Relaxed structures from a DFT study of N on O's site in BeO (P63mc)

They can include metastable forms and reference structures, such as a clean host or a free molecule. Learned potentials proposed many of the starting structures, and made any amorphous part.

A periodic cell (Be52NO51, charge -1), relaxed in r2SCAN with forces of up to 0.16 eV/Å left:
104
Lattice="6.7271 6.991 0 -2.6908 9.3213 0 4.0363 2.3303 8.741" pbc="T T T"
Be 1.335 3.877 0.007
Be 5.381 6.226 0.007
Be 4.047 8.537 0.007
Be -1.345 8.559 0.009
Be -0.01 10.868 0.01
Be 2.697 10.873 0.004
Be 5.392 10.869 0.009
Be 1.341 13.205 0.002
Be 4.038 13.212 0.004
Be 0.002 1.553 0.06
O 1.36 3.914 1.648
O 0.005 6.216 1.649
O 2.689 6.22 1.648
O 5.362 6.19 1.649
O 1.345 8.54 1.649
O 4.007 8.546 1.648
O 0.033 10.87 1.649
O 5.372 10.905 1.649
O 4.034 3.88 1.65
O -1.328 8.521 1.65
N 6.726 8.545 1.666
O 2.697 10.875 1.65
O 4.033 13.212 1.651
Be 2.675 3.096 2.174
Be 1.348 5.438 2.182
Be 4.034 5.436 2.181
Be -0.001 7.768 2.184
Be 2.694 7.771 2.182
Be 5.417 7.789 2.174
Be -1.383 10.118 2.174
Be 1.349 10.096 2.18
Be 4.054 10.092 2.176
Be 6.728 10.056 2.173
Be 2.691 12.429 2.179
Be 5.382 12.432 2.181
Be 4.035 14.779 2.175
O 2.69 3.103 3.832
O 1.348 5.441 3.837
O 4.031 5.43 3.836
O 0.004 7.763 3.841
O 2.688 7.767 3.839
O 1.354 10.095 3.835
O 4.04 10.1 3.835
O 2.691 12.429 3.832
O 5.38 12.437 3.837
O 4.034 14.762 3.833
O 5.36 7.755 3.865
O 8.094 7.753 3.863
O 6.728 10.123 3.863
Be 6.727 8.544 4.319
Be 1.343 3.884 4.368
Be 4.031 3.88 4.366
Be 2.691 6.215 4.367
Be 5.377 6.217 4.369
Be 1.346 8.545 4.368
Be 4.039 8.543 4.367
Be 0 10.87 4.367
Be 2.695 10.874 4.363
Be 5.387 10.878 4.366
Be 4.035 13.212 4.364
Be 6.729 13.204 4.369
Be 5.382 15.538 4.369
O 4.038 3.885 6.011
O 2.689 6.219 6.014
O 5.382 6.211 6.021
O 1.345 8.546 6.021
O 4.032 8.548 6.023
O 6.728 8.545 6.013
O 9.424 8.543 6.019
O 2.694 10.874 6.012
O 5.378 10.881 6.022
O 8.075 10.88 6.02
O 4.04 13.208 6.013
O 6.729 13.207 6.022
O 5.383 15.529 6.026
Be 5.385 7.769 6.547
Be 8.072 7.77 6.548
Be 6.729 10.096 6.545
Be 2.693 3.108 6.557
Be 4.035 5.437 6.558
Be 2.692 7.768 6.559
Be 1.348 10.103 6.558
Be 4.036 10.1 6.556
Be 2.691 12.43 6.555
Be 5.381 12.431 6.558
Be 8.077 12.428 6.559
Be 4.033 14.758 6.559
Be 6.728 14.759 6.56
O 6.727 5.434 8.206
O 4.035 5.454 8.181
O 2.689 7.773 8.204
O 5.381 7.771 8.2
O 8.069 7.764 8.201
O 4.04 10.098 8.202
O 6.724 10.095 8.197
O 9.402 10.088 8.18
O 2.709 12.419 8.178
O 5.389 12.429 8.204
O 8.075 12.428 8.205
O 6.729 14.76 8.209
O 8.074 17.092 8.204
Be 4.036 8.547 8.74
Be 6.726 8.544 8.738
Be 5.384 10.875 8.74

A periodic cell (Be52NO51, charge +1, net moment 2 μB), relaxed in r2SCAN with forces of up to 0.19 eV/Å left:
104
Lattice="6.7271 6.991 0 -2.6908 9.3213 0 4.0363 2.3303 8.741" pbc="T T T"
N 6.619 8.488 1.522
O -0.001 6.209 1.65
O -1.342 8.548 1.649
O 1.334 3.878 1.651
O 4.026 3.875 1.652
O 2.691 6.214 1.651
O 5.371 6.216 1.663
O 1.341 8.545 1.652
O 4.027 8.539 1.664
O -0.003 10.865 1.651
O 2.702 10.875 1.652
O 5.386 10.878 1.651
O 4.031 13.217 1.652
Be 2.69 3.104 2.192
Be 4.015 5.416 2.192
Be 1.354 5.463 2.19
Be 0.021 7.743 2.191
Be 2.667 7.761 2.194
Be 1.382 10.093 2.188
Be 4.033 10.096 2.194
Be 2.689 12.43 2.186
Be 5.366 12.465 2.19
Be 4.026 14.761 2.193
Be 5.264 7.708 2.287
Be -1.154 9.981 2.265
Be 6.718 10.309 2.267
O 2.692 3.107 3.836
O 1.342 5.435 3.832
O 4.033 5.437 3.836
O -0.002 7.768 3.833
O 2.685 7.769 3.837
O 8.076 7.762 3.829
O 1.342 10.096 3.832
O 4.034 10.096 3.838
O 6.723 10.104 3.833
O 2.692 12.427 3.834
O 5.383 12.425 3.832
O 4.036 14.758 3.835
O 5.359 7.758 3.869
Be 1.361 3.891 4.383
Be 4.042 3.884 4.366
Be 2.687 6.217 4.372
Be 5.38 6.199 4.388
Be 1.343 8.544 4.379
Be 6.717 8.539 4.372
Be 4.017 8.55 4.397
Be 0.015 10.885 4.383
Be 2.689 10.875 4.37
Be 5.36 10.882 4.391
Be 4.036 13.203 4.368
Be 6.726 13.204 4.378
Be 5.377 15.513 4.39
O 4.04 3.886 6.016
O 2.685 6.219 6.014
O 5.39 6.215 6.02
O 1.345 8.546 6.023
O 4.033 8.548 6.031
O 6.73 8.547 6.008
O 9.419 8.544 6.018
O 2.692 10.869 6.012
O 5.383 10.875 6.024
O 8.073 10.877 6.017
O 4.047 13.208 6.01
O 6.729 13.207 6.021
O 5.383 15.539 6.023
Be 2.69 3.107 6.527
Be 4.037 5.455 6.521
Be 2.709 12.421 6.517
Be 2.689 7.771 6.558
Be 5.384 7.771 6.555
Be 8.072 7.77 6.559
Be 1.348 10.096 6.554
Be 4.037 10.099 6.561
Be 6.729 10.097 6.559
Be 5.388 12.43 6.556
Be 8.072 12.431 6.555
Be 4.04 14.758 6.555
Be 6.729 14.76 6.559
O 6.729 5.437 8.209
O 4.044 5.457 8.164
O 2.689 7.767 8.21
O 5.388 7.768 8.208
O 8.08 7.772 8.209
O 4.036 10.098 8.212
O 6.736 10.102 8.21
O 9.424 10.101 8.188
O 2.715 12.424 8.162
O 5.388 12.43 8.21
O 8.08 12.429 8.208
O 6.73 14.76 8.209
O 8.074 17.095 8.208
Be 4.08 3.904 8.575
Be 5.385 6.218 8.72
Be 4.038 8.543 8.73
Be 6.732 8.548 8.734
Be 9.422 8.549 8.738
Be 2.693 10.877 8.717
Be 5.385 10.875 8.733
Be 8.078 10.879 8.738
Be 4.045 13.204 8.719
Be 6.733 13.208 8.736
Be 9.422 13.206 8.72
Be 5.385 15.537 8.736
Be 8.072 15.539 8.736

A periodic cell (Be52NO51, charge +3, net moment 2 μB), relaxed in r2SCAN with forces of up to 0.13 eV/Å left:
104
Lattice="6.7271 6.991 0 -2.6908 9.3213 0 4.0363 2.3303 8.741" pbc="T T T"
Be 0.009 6.189 0.002
Be 2.696 6.216 0
Be 4.04 8.552 0.004
Be 2.721 10.87 -0.001
Be 5.383 10.871 0.004
Be -1.09 9.95 1.297
O 4.046 3.886 1.65
O -1.315 8.441 1.56
O 1.347 8.543 1.641
O 0.11 10.896 1.564
O 4.027 13.196 1.648
O 1.353 3.855 1.665
O 0.015 6.191 1.656
O 2.707 6.212 1.657
O 5.397 6.228 1.659
O 4.067 8.539 1.666
O 2.724 10.867 1.657
O 5.409 10.853 1.67
Be 2.721 3.113 2.175
Be 4.021 5.404 2.193
Be 1.372 5.464 2.189
Be 0.03 7.733 2.175
Be 2.66 7.763 2.185
Be 1.399 10.084 2.175
Be 4.047 10.098 2.207
Be 2.694 12.419 2.183
Be 5.369 12.46 2.185
Be 4.036 14.734 2.17
Be 5.117 7.607 2.324
Be 6.741 10.411 2.328
N 7.375 8.177 2.604
O 2.689 3.122 3.844
O 1.342 5.44 3.834
O -0.026 7.782 3.819
O 2.659 7.776 3.83
O 7.893 7.881 3.755
O 1.318 10.107 3.826
O 5.363 12.449 3.837
O 4.021 14.769 3.824
O 4.03 5.439 3.856
O 5.312 7.781 3.878
O 4.019 10.106 3.854
O 6.686 10.154 3.882
O 2.672 12.433 3.863
Be 1.349 3.922 4.409
Be 4.039 3.907 4.364
Be 2.672 6.23 4.376
Be 5.365 6.203 4.404
Be 1.321 8.543 4.374
Be 3.951 8.564 4.409
Be 2.686 10.873 4.364
Be 5.324 10.93 4.407
Be 0.124 10.97 4.395
Be 4.022 13.204 4.359
Be 6.729 13.198 4.373
Be 5.361 15.359 4.407
Be 6.497 8.679 4.51
O 2.685 6.223 6.019
O 5.378 6.226 6.023
O 1.332 8.545 6.011
O 4.018 8.543 6.032
O 9.389 8.54 5.978
O 6.697 8.563 6.05
O 2.68 10.875 6.034
O 5.368 10.885 6.029
O 8.063 10.883 6.029
O 4.035 13.213 6.03
O 6.729 13.212 6.011
O 5.37 15.551 5.984
O 4.046 3.875 6.145
Be 2.743 12.399 6.433
Be 4.028 5.519 6.529
Be 1.323 10.072 6.537
Be 9.343 10.066 6.531
Be 5.407 12.431 6.545
Be 4.029 14.783 6.548
Be 2.672 7.774 6.568
Be 5.355 7.772 6.593
Be 8.051 7.766 6.56
Be 4.045 10.082 6.553
Be 6.713 10.127 6.592
Be 8.072 12.444 6.564
Be 6.73 14.755 6.556
Be 4.018 3.896 8.134
O 4.047 5.444 8.203
O 6.742 5.468 8.181
O 2.688 7.758 8.219
O 5.386 7.757 8.223
O 8.08 7.776 8.199
O 4.053 10.073 8.183
O 6.74 10.102 8.22
O 9.417 10.086 8.195
O 5.415 12.422 8.18
O 8.093 12.424 8.214
O 6.721 14.749 8.2
O 8.045 17.065 8.176
O 2.691 12.43 8.399
Be 5.395 6.217 8.74
Be 9.415 8.537 8.733
Be 2.681 10.7 8.65
Be 5.396 10.866 8.728
Be 4.189 13.296 8.652
Be 8.058 15.504 8.734
Be 5.404 15.556 8.733

A periodic cell (Be52NO51, charge +2, net moment 1 μB), relaxed in r2SCAN with forces of up to 0.13 eV/Å left:
104
Lattice="6.7271 6.991 0 -2.6908 9.3213 0 4.0363 2.3303 8.741" pbc="T T T"
Be 1.362 3.875 0.012
Be 0.013 6.184 0.01
Be 2.702 6.21 0.006
Be 5.389 6.208 0.007
Be 4.051 8.545 0.018
Be 2.724 10.871 0.005
Be 5.389 10.863 0.023
Be -1.14 9.983 1.414
O -1.295 8.43 1.563
O 1.37 8.533 1.641
O 0.132 10.889 1.567
O 1.349 3.832 1.671
O 4.054 3.894 1.653
O 0.024 6.18 1.659
O 2.71 6.204 1.659
O 5.416 6.241 1.666
O 4.093 8.537 1.675
O 5.421 10.834 1.681
O 2.735 10.866 1.66
O 4.039 13.19 1.651
Be 2.721 3.102 2.172
Be 1.365 5.433 2.195
Be 4.04 5.43 2.197
Be 0.037 7.731 2.167
Be 2.697 7.757 2.192
Be 1.4 10.081 2.167
Be 4.057 10.092 2.214
Be 2.701 12.422 2.184
Be 5.389 12.43 2.191
Be 4.053 14.741 2.168
Be 5.295 7.709 2.334
Be 6.74 10.211 2.336
N 7.166 8.291 2.371
O 7.768 7.952 3.625
O 2.685 3.13 3.84
O 1.34 5.449 3.84
O -0.033 7.79 3.816
O 2.652 7.778 3.839
O 1.307 10.108 3.821
O 5.358 12.454 3.843
O 4.01 14.768 3.824
O 4.026 5.436 3.86
O 5.281 7.774 3.927
O 4.01 10.108 3.864
O 6.677 10.183 3.928
O 2.671 12.433 3.861
Be 0.061 10.956 4.339
Be 1.329 3.925 4.405
Be 4.035 3.902 4.364
Be 2.672 6.231 4.374
Be 5.352 6.218 4.403
Be 1.315 8.547 4.366
Be 3.958 8.557 4.415
Be 2.674 10.875 4.367
Be 5.331 10.927 4.412
Be 4.022 13.21 4.361
Be 6.721 13.206 4.37
Be 5.342 15.418 4.356
Be 6.544 8.651 4.472
O 2.684 6.222 6.024
O 5.375 6.22 6.033
O 1.332 8.547 6.011
O 4.009 8.545 6.049
O 9.376 8.539 5.956
O 6.699 8.562 6.05
O 2.676 10.876 6.035
O 5.363 10.888 6.042
O 8.065 10.887 6.036
O 4.035 13.213 6.033
O 6.727 13.217 6.014
O 5.365 15.562 5.964
O 4.046 3.872 6.132
Be 4.028 5.508 6.532
Be 1.317 10.079 6.531
Be 9.349 10.066 6.521
Be 2.743 12.399 6.467
Be 4.03 14.783 6.544
Be 6.725 14.764 6.545
Be 2.671 7.772 6.574
Be 5.36 7.773 6.588
Be 8.046 7.772 6.552
Be 4.042 10.083 6.561
Be 6.713 10.12 6.587
Be 5.405 12.43 6.551
Be 8.072 12.442 6.569
Be 4.032 3.885 8.172
O 4.049 5.434 8.207
O 6.751 5.459 8.183
O 5.39 7.749 8.227
O 2.69 7.752 8.226
O 8.089 7.774 8.198
O 4.06 10.069 8.191
O 6.747 10.098 8.225
O 9.427 10.082 8.191
O 5.422 12.421 8.183
O 8.095 12.421 8.22
O 6.724 14.75 8.195
O 8.055 17.069 8.176
O 2.705 12.422 8.372
Be 2.696 10.721 8.675
Be 5.403 10.864 8.734
Be 4.179 13.275 8.676
Be 8.063 15.507 8.74
Be 5.407 15.554 8.74

A periodic cell (Be52NO51, charge +5), relaxed in r2SCAN with forces of up to 0.28 eV/Å left:
104
Lattice="6.7271 6.991 0 -2.6908 9.3213 0 4.0363 2.3303 8.741" pbc="T T T"
Be 1.315 3.912 0.002
Be -0.041 6.227 0.04
Be 2.681 6.203 0.01
Be 5.359 6.22 0.006
Be 4.049 8.564 0.01
Be 5.351 10.889 0.016
Be 1.328 13.209 0.013
Be 4.009 13.208 0.018
Be 2.666 10.896 0.054
Be -0.272 9.514 0.69
O 1.283 8.585 1.645
O 3.988 3.846 1.691
O 1.315 3.887 1.663
O 2.673 6.231 1.665
O 5.367 6.232 1.669
O -0.036 6.264 1.691
O 4.029 8.552 1.673
O 2.65 10.884 1.728
O 5.369 10.893 1.685
O 4.003 13.255 1.703
O -1.298 8.787 1.873
O -0.178 10.719 1.88
Be 2.631 3.165 2.232
Be 3.982 5.409 2.196
Be 1.346 5.485 2.21
Be 2.668 7.759 2.205
Be 4.039 10.105 2.223
Be 2.66 12.442 2.202
Be 5.341 12.484 2.212
Be 3.951 14.775 2.238
Be 5.085 7.614 2.308
Be 0.074 7.715 2.325
Be 1.435 10.055 2.336
Be 6.709 10.439 2.313
N 1.26 0.825 2.395
O 1.335 5.433 3.85
O 4.023 5.453 3.842
O 2.676 7.777 3.84
O 5.373 7.777 3.826
O 8.096 7.753 3.811
O 6.716 10.099 3.832
O 2.674 3.111 3.855
O 0.011 7.751 3.895
O 1.359 10.087 3.917
O 4.029 10.098 3.877
O 5.373 12.436 3.873
O 4.036 14.771 3.87
O 2.687 12.432 4.043
Be 4.089 13.242 4.35
Be 1.339 3.906 4.415
Be 3.956 3.949 4.365
Be 2.666 6.228 4.395
Be 5.357 6.221 4.397
Be 1.351 8.506 4.442
Be 4.002 8.546 4.409
Be 6.635 8.593 4.406
Be 2.706 10.808 4.385
Be 0.071 10.931 4.419
Be 5.361 10.883 4.394
Be 6.743 13.182 4.419
Be 5.402 15.444 4.429
O 2.668 6.233 6.041
O 5.351 6.253 6.015
O 6.711 8.547 6.01
O 4.017 8.554 6.045
O 9.376 8.555 6.008
O 5.386 10.867 6.037
O 8.057 10.885 6.038
Be 2.654 12.456 5.954
O 5.385 15.569 6.017
O 3.998 3.912 6.068
O 1.319 8.518 6.051
O 6.714 13.194 6.061
O 2.669 10.868 6.159
O 4.037 13.234 6.155
Be 4.004 5.517 6.542
Be 6.709 5.615 6.514
Be 1.192 10.012 6.525
Be 4.11 10.055 6.529
Be 9.353 10.094 6.547
Be 5.456 12.376 6.528
Be 2.668 7.768 6.599
Be 5.354 7.794 6.587
Be 8.042 7.786 6.588
Be 6.75 10.087 6.563
Be 8.068 12.441 6.596
Be 6.713 14.739 6.601
Be 2.587 10.864 7.905
Be 3.992 13.311 7.888
O 4.023 5.439 8.219
O 6.694 5.505 8.158
O 2.669 7.787 8.248
O 5.345 7.801 8.233
O 8.058 7.773 8.228
O 6.752 10.091 8.211
O 9.432 10.105 8.219
O 6.693 14.749 8.247
O 8.008 17.079 8.168
Be 4.044 3.891 8.281
O 4.005 10.182 8.251
O 2.724 12.417 8.336
O 5.282 12.412 8.273
O 8.038 12.438 8.253
Be 5.475 10.813 8.698

A periodic cell (Be52NO51, charge +4, net moment 1 μB), relaxed in r2SCAN with forces of up to 0.20 eV/Å left:
104
Lattice="6.7271 6.991 0 -2.6908 9.3213 0 4.0363 2.3303 8.741" pbc="T T T"
Be -0.014 6.234 0.009
Be 2.685 6.231 0.003
Be 2.738 10.883 0.005
Be 1.374 13.249 0.001
Be 4.035 13.207 0.004
Be -1.065 10.089 1.169
O 0.118 10.936 1.545
O 1.338 3.876 1.652
O 4.04 3.894 1.672
O 2.687 6.231 1.661
O 5.365 6.225 1.672
O -0.017 6.263 1.67
O 1.32 8.565 1.656
O 4.059 8.551 1.665
O 2.724 10.876 1.677
O 5.403 10.885 1.665
O 4.022 13.227 1.676
O -1.41 8.683 1.941
Be 2.702 3.127 2.172
Be 3.986 5.414 2.192
Be 1.361 5.484 2.187
Be 2.658 7.779 2.188
Be 1.393 10.106 2.179
Be 4.054 10.106 2.206
Be 2.68 12.416 2.183
Be 5.363 12.478 2.193
Be 5.087 7.607 2.325
Be 0.104 7.734 2.291
Be 6.73 10.458 2.311
Be 3.899 14.686 2.256
N 7.531 7.548 2.596
O 2.679 3.095 3.833
O 1.338 5.42 3.829
O 7.955 7.671 3.84
O 2.667 7.77 3.833
O 1.332 10.092 3.841
O 6.715 10.08 3.822
O 5.382 12.422 3.838
O 4.02 5.437 3.853
O -0.003 7.745 3.882
O 5.333 7.765 3.86
O 4.024 10.092 3.865
O 2.669 12.415 3.945
O 4.002 14.73 3.874
Be 3.991 3.917 4.341
Be 2.689 10.827 4.345
Be 1.345 3.893 4.395
Be 2.664 6.224 4.38
Be 5.352 6.197 4.425
Be 1.338 8.523 4.402
Be 3.973 8.543 4.407
Be 0.118 10.942 4.388
Be 5.35 10.891 4.392
Be 4.068 13.194 4.364
Be 6.744 13.172 4.401
Be 6.558 8.62 4.466
Be 5.376 15.352 4.475
O 2.678 6.23 6.019
O 5.377 6.226 6.032
O 1.331 8.542 6.029
O 4.024 8.543 6.032
O 9.38 8.533 5.973
O 6.705 8.556 6.033
O 5.385 10.875 6.013
O 8.061 10.878 6.017
O 4.054 13.219 6.024
O 6.733 13.2 6.027
O 5.379 15.532 6.035
O 4.027 3.888 6.127
O 2.675 10.877 6.131
Be 2.718 12.451 6.107
Be 4.018 5.544 6.529
Be 1.251 10.042 6.53
Be 4.111 10.057 6.533
Be 9.325 10.06 6.527
Be 5.418 12.421 6.548
Be 2.673 7.774 6.578
Be 5.363 7.775 6.591
Be 8.038 7.76 6.573
Be 6.726 10.118 6.584
Be 8.072 12.44 6.57
Be 6.731 14.739 6.585
Be 4.029 14.792 6.562
Be 4.018 3.914 8.079
Be 2.677 10.863 8.078
O 4.046 5.46 8.194
O 6.743 5.495 8.186
O 2.686 7.784 8.226
O 5.369 7.789 8.225
O 8.075 7.794 8.207
O 4.04 10.122 8.191
O 6.734 10.113 8.22
O 9.418 10.095 8.186
O 5.427 12.434 8.181
O 8.099 12.433 8.219
O 6.732 14.764 8.226
O 8.046 17.099 8.183
O 2.683 12.452 8.416
Be 4.231 13.337 8.609
Be 5.386 6.244 8.729
Be 9.408 8.556 8.74
Be 5.397 10.886 8.732
Be 8.077 10.893 8.74
Be 9.42 13.219 8.739

A periodic cell (Be52NO51, charge +2, net moment 1 μB), relaxed in r2SCAN with forces of up to 0.17 eV/Å left:
104
Lattice="6.7271 6.991 0 -2.6908 9.3213 0 4.0363 2.3303 8.741" pbc="T T T"
Be 1.313 8.551 0
Be -1.376 8.428 0.102
Be 0.078 10.951 0.1
N 0.413 1.31 1.194
O 1.351 3.872 1.624
O 0.01 6.185 1.636
O 2.698 6.217 1.632
O 5.387 6.218 1.627
O 1.353 8.537 1.649
O 4.045 8.538 1.618
O 5.393 10.865 1.621
O 4.037 3.883 1.651
O -1.303 8.441 1.71
O 0.104 10.877 1.707
O 2.72 10.869 1.65
O 4.022 13.195 1.652
Be 2.71 3.104 2.199
Be 4.016 5.415 2.166
Be 1.365 5.461 2.171
Be 5.147 7.625 2.239
Be 0.04 7.712 2.211
Be 2.664 7.761 2.178
Be 1.408 10.079 2.205
Be 4.048 10.093 2.173
Be 6.737 10.369 2.235
Be 2.687 12.419 2.176
Be 5.372 12.451 2.169
Be 4.037 14.732 2.201
Be -1.154 9.979 2.25
O 2.681 3.108 3.832
O 1.339 5.434 3.812
O 4.033 5.446 3.813
O 0.008 7.753 3.846
O 2.691 7.771 3.821
O 5.388 7.77 3.783
O 8.08 7.755 3.823
O 1.354 10.085 3.841
O 4.039 10.092 3.816
O 6.721 10.089 3.78
O 5.38 12.423 3.816
O 4.032 14.756 3.831
O 2.68 12.427 3.879
Be 3.989 3.913 4.319
Be 6.736 8.538 4.345
Be 2.689 10.829 4.333
Be 4.067 13.221 4.329
Be 1.343 3.894 4.357
Be 2.675 6.226 4.35
Be 5.387 6.206 4.363
Be 1.34 8.536 4.383
Be 4.021 8.552 4.37
Be 0.009 10.867 4.369
Be 5.36 10.877 4.367
Be 6.725 13.2 4.375
Be 5.386 15.519 4.382
O 4.005 3.899 6.011
O 2.66 6.234 5.989
O 5.371 6.231 5.994
O 9.402 8.541 6.004
O 1.328 8.556 6.026
O 4.023 8.558 6.008
O 6.713 8.555 5.985
O 2.674 10.889 6.014
O 5.357 10.883 6.005
O 8.035 10.882 5.982
O 4.013 13.208 6.011
O 6.699 13.204 6.019
O 5.358 15.532 6.018
Be 2.664 12.44 6.064
Be 2.623 3.091 6.488
Be 4.011 5.501 6.484
Be 2.669 7.787 6.541
Be 5.372 7.788 6.535
Be 8.049 7.764 6.536
Be 6.696 10.103 6.536
Be 8.044 12.437 6.529
Be 4.016 14.767 6.55
Be 6.707 14.761 6.548
Be 1.324 10.103 6.553
Be 4.023 10.108 6.553
Be 5.363 12.428 6.558
O 3.983 5.518 8.124
O 9.32 10.101 8.13
O 6.698 5.432 8.208
O 2.662 7.797 8.197
O 5.364 7.779 8.185
O 8.05 7.772 8.19
O 3.991 10.133 8.207
O 6.678 10.106 8.188
O 5.327 12.442 8.215
O 8.046 12.438 8.188
O 6.704 14.764 8.203
O 8.055 17.115 8.212
Be 3.784 4.028 8.462
Be 5.364 6.236 8.703
Be 4.023 8.547 8.724
Be 9.384 8.547 8.704
Be 6.705 8.551 8.716
Be 7.999 10.884 8.696
O 2.481 12.543 8.719
Be 6.714 13.217 8.732
Be 9.373 13.256 8.7
Be 8.04 15.539 8.732
Be 5.371 15.551 8.728

A periodic cell (Be52NO51, charge +2, net moment 3 μB), relaxed in r2SCAN with forces of up to 0.14 eV/Å left:
104
Lattice="6.7271 6.991 0 -2.6908 9.3213 0 4.0363 2.3303 8.741" pbc="T T T"
O 1.335 3.886 1.637
O 4.019 3.877 1.639
O -0.011 6.212 1.641
O 2.685 6.219 1.643
O 5.363 6.217 1.637
O -1.357 8.548 1.639
O 1.329 8.548 1.642
O 4.024 8.544 1.634
N 6.712 8.559 1.629
O -0.009 10.875 1.64
O 2.695 10.879 1.639
O 5.374 10.881 1.635
O 4.019 13.217 1.639
Be 2.689 3.109 2.189
Be 3.995 5.396 2.181
Be 1.348 5.481 2.178
Be 0.014 7.738 2.18
Be 2.637 7.767 2.179
Be 1.388 10.096 2.177
Be 4.022 10.108 2.187
Be 2.68 12.431 2.179
Be 5.35 12.479 2.18
Be 4.019 14.754 2.186
Be 5.102 7.616 2.276
Be -1.087 9.945 2.279
Be 6.715 10.408 2.276
O 2.681 3.11 3.833
O 1.334 5.441 3.815
O 4.025 5.44 3.827
O -0.012 7.768 3.818
O 2.678 7.773 3.817
O 5.361 7.766 3.814
O 8.068 7.765 3.816
O 1.334 10.099 3.816
O 4.027 10.1 3.824
O 6.716 10.108 3.815
O 2.68 12.429 3.833
O 5.371 12.428 3.819
O 4.028 14.761 3.823
Be 1.356 3.902 4.373
Be 4.032 3.884 4.352
Be 2.675 6.224 4.359
Be 5.381 6.19 4.372
Be 1.33 8.547 4.37
Be 6.715 8.546 4.364
Be 3.999 8.566 4.383
Be 0.013 10.887 4.374
Be 2.679 10.874 4.356
Be 5.342 10.889 4.383
Be 4.028 13.206 4.356
Be 6.715 13.205 4.37
Be 5.369 15.505 4.385
O 4.026 3.887 6.028
O 2.678 6.221 6.001
O 5.375 6.217 6.001
O 1.333 8.547 6.009
O 4.025 8.545 6.01
O 6.717 8.548 5.992
O 9.405 8.545 6.003
O 2.679 10.873 6.002
O 5.366 10.878 6.011
O 8.059 10.88 6.001
O 4.03 13.207 6.002
O 6.718 13.208 6.009
O 5.369 15.535 6.011
Be 2.651 3.094 6.489
Be 4.023 5.475 6.486
Be 2.674 7.775 6.543
Be 5.372 7.774 6.539
Be 8.059 7.763 6.541
Be 1.336 10.092 6.541
Be 4.024 10.096 6.543
Be 6.709 10.102 6.538
Be 2.711 12.412 6.485
Be 5.378 12.433 6.544
Be 8.058 12.438 6.541
Be 4.03 14.758 6.545
Be 6.719 14.759 6.548
O 4.026 5.446 8.178
O 6.713 5.436 8.197
O 2.679 7.767 8.196
O 5.372 7.769 8.19
O 8.062 7.771 8.192
O 4.023 10.099 8.193
O 6.715 10.098 8.189
O 9.402 10.096 8.18
O 2.685 12.427 8.181
O 5.369 12.43 8.196
O 8.064 12.428 8.195
O 6.717 14.76 8.198
O 8.063 17.095 8.195
Be 4.026 3.886 8.294
Be 5.384 6.225 8.707
Be 4.024 8.545 8.717
Be 6.717 8.547 8.719
Be 9.406 8.53 8.708
Be 2.681 10.862 8.71
Be 5.368 10.877 8.718
Be 8.047 10.883 8.706
Be 4.039 13.212 8.711
Be 6.716 13.21 8.721
Be 9.394 13.215 8.708
Be 5.374 15.535 8.719
Be 8.058 15.537 8.72

A periodic cell (Be52NO51, charge +1, net moment 2 μB), relaxed in r2SCAN with forces of up to 0.17 eV/Å left:
104
Lattice="6.7271 6.991 0 -2.6908 9.3213 0 4.0363 2.3303 8.741" pbc="T T T"
Be -0.015 6.202 0.001
Be -1.358 8.517 0.001
Be -0.005 10.869 0.002
Be 2.672 10.867 0.003
Be 5.351 10.879 0.002
Be 1.33 13.194 0
Be 4.017 13.195 0.003
O 1.319 3.876 1.653
O 4.01 3.867 1.656
O -0.013 6.196 1.656
O 2.677 6.205 1.655
O 5.364 6.216 1.657
O -1.339 8.493 1.653
O 1.329 8.531 1.654
O 4.019 8.534 1.658
O -0.002 10.851 1.656
O 2.675 10.865 1.657
O 5.338 10.904 1.656
O 4.007 13.21 1.657
N 6.828 8.583 1.756
Be 2.666 3.086 2.192
Be 1.33 5.444 2.195
Be 3.996 5.399 2.193
Be 0 7.733 2.196
Be 2.643 7.754 2.195
Be -1.256 9.977 2.217
Be 1.352 10.079 2.194
Be 4.012 10.104 2.196
Be 6.658 10.235 2.219
Be 2.67 12.419 2.188
Be 5.347 12.449 2.192
Be 4.026 14.745 2.197
Be 5.176 7.661 2.269
O 2.676 3.096 3.84
O 1.331 5.426 3.838
O 4.022 5.426 3.84
O 8.069 7.743 3.848
O -0.013 7.752 3.845
O 2.678 7.758 3.839
O 5.361 7.758 3.837
O 1.332 10.086 3.84
O 4.017 10.091 3.84
O 6.703 10.101 3.844
O 2.671 12.418 3.841
O 5.363 12.421 3.841
O 4.022 14.745 3.841
Be 1.339 3.881 4.375
Be 4.022 3.871 4.369
Be 2.672 6.206 4.375
Be 5.375 6.184 4.382
Be 1.328 8.534 4.379
Be 6.723 8.538 4.376
Be 4.003 8.553 4.393
Be -0.005 10.866 4.377
Be 2.672 10.865 4.375
Be 5.347 10.876 4.391
Be 4.02 13.19 4.375
Be 6.711 13.193 4.38
Be 5.368 15.507 4.388
O 4.021 3.876 6.037
O 2.672 6.209 6.022
O 5.37 6.207 6.019
O 1.327 8.535 6.025
O 4.021 8.535 6.027
O 6.713 8.536 6.014
O 9.402 8.531 6.024
O 2.675 10.861 6.025
O 5.366 10.865 6.03
O 8.055 10.865 6.023
O 4.025 13.197 6.025
O 6.712 13.195 6.026
O 5.367 15.524 6.028
Be 2.659 3.087 6.519
Be 4.018 5.452 6.519
Be 2.696 12.407 6.519
Be 2.671 7.764 6.56
Be 5.369 7.763 6.559
Be 8.055 7.754 6.561
Be 1.331 10.083 6.56
Be 4.023 10.087 6.563
Be 6.709 10.087 6.56
Be 5.372 12.419 6.561
Be 8.052 12.422 6.557
Be 4.026 14.749 6.561
Be 6.712 14.747 6.564
O 4.019 5.432 8.199
O 6.707 5.425 8.212
O 2.674 7.758 8.209
O 5.368 7.756 8.209
O 8.062 7.761 8.215
O 4.021 10.087 8.211
O 6.718 10.091 8.213
O 9.409 10.096 8.212
O 2.677 12.417 8.202
O 5.364 12.421 8.212
O 8.059 12.421 8.211
O 6.711 14.748 8.214
O 8.057 17.081 8.213
Be 4.029 3.883 8.455
Be 5.374 6.21 8.739
Be 6.712 8.535 8.739
Be 9.406 8.527 8.737
Be 5.366 10.866 8.739
Be 8.048 10.877 8.739
